Computed properties of NbOIBr (P1)

This crystal was modelled from NbOBr2 (C2) by replacing 50% of the Br by I in an ordered pattern.

Our DFT code relaxed the cell in r2SCAN+D3(BJ), with our DFT code's soft PAW datasets, plane waves to 500 eV, Gaussian smearing of 0.02 eV. A copy was also relaxed with the hybrid HSE06+D3(BJ) (our DFT code) and rVV10 (our DFT code).

Computing times, on virtual CPUs of a shared AMD EPYC server
Method | k-points | One run
r2SCAN+D3(BJ) (our DFT code) | 6×4×6 | 2.4 min on 1 CPU
r2SCAN+D3(BJ) (VASP) | 6×4×6 | not given
rVV10 (our DFT code) | 6×4×6 | 91 s on 1 CPU
r2SCAN+D3(BJ)-ATM (our DFT code) | 6×4×6 | 64 s on 1 CPU
DD-r2SCANH (our DFT code) | 4×2×4 | 62 s on 2 CPUs
HSE06+D3(BJ) (our DFT code) | 4×2×4 | 1.8 min on 1 CPU
One run is the wall time to compute the 8-atom cell from scratch, at fixed geometry with those k-points, plus any analysis of its bands, orbitals and charges, which differs between methods. One run of DD-r2SCANH (our DFT code) leaves out the run for its permittivity. Semilocal runs correct the energies, forces and stresses of HSE06+D3(BJ) (our DFT code) for a coarse k-mesh, and a single run's time leaves them out.

Spin-orbit coupling is left out of the properties listed below, though the crystal holds I. The formation energy's elemental references include the Br2 molecule and the I2 molecule. HSE06+D3(BJ) (our DFT code): In tests on layered crystals, this functional made a layer's own lattice about 1% too small, and put the layers about 3% too close. The HSE06+D3(BJ) k-mesh is coarse, which can put its gap about 0.05 eV off.

The crystal is triclinic (P1). Its primitive cell in POSCAR format:
NbOIBr
1.0
-0.0009 3.8899 -0.0009
-1.7909 -0.0012 7.0289
7.4527 -1.9465 0.1206
O Br I Nb
2 2 2 2
Direct
0.5331 0.2832 0.0021
0.5325 0.7172 0.9994
0.1598 0.0555 0.235
0.8931 0.4301 0.7151
0.905 0.937 0.7278
0.1966 0.5767 0.319
0.0006 0.2888 0.0015
0.001 0.7116 0

Property | r2SCAN+D3(BJ) | HSE06+D3(BJ) | rVV10
Band gap (eV) | 1.10 | 1.78 | 0.78
Formation energy (eV/atom) | −1.761 | −1.683 | −1.735
Volume per atom (Å³) | 25.57 | 24.20 | 25.81
Bulk modulus (GPa) | n/a | 34 | 31
Harmonic-mean electron mass (m_e) | 1.014 | 0.908 | n/a

In r2SCAN+D3(BJ) the gap is indirect; the valence edge is mainly Nb d; the conduction edge is mainly Nb d.

At 0 K, r2SCAN+D3(BJ) finds no imaginary vibration at the zone centre. LDA in the program VASP relaxes the crystal into a higher symmetry, or very nearly so. Its r2SCAN+D3(BJ) energy of mixing from NbOBr2 and NbOI2 in the C2 structure is +5 meV/atom.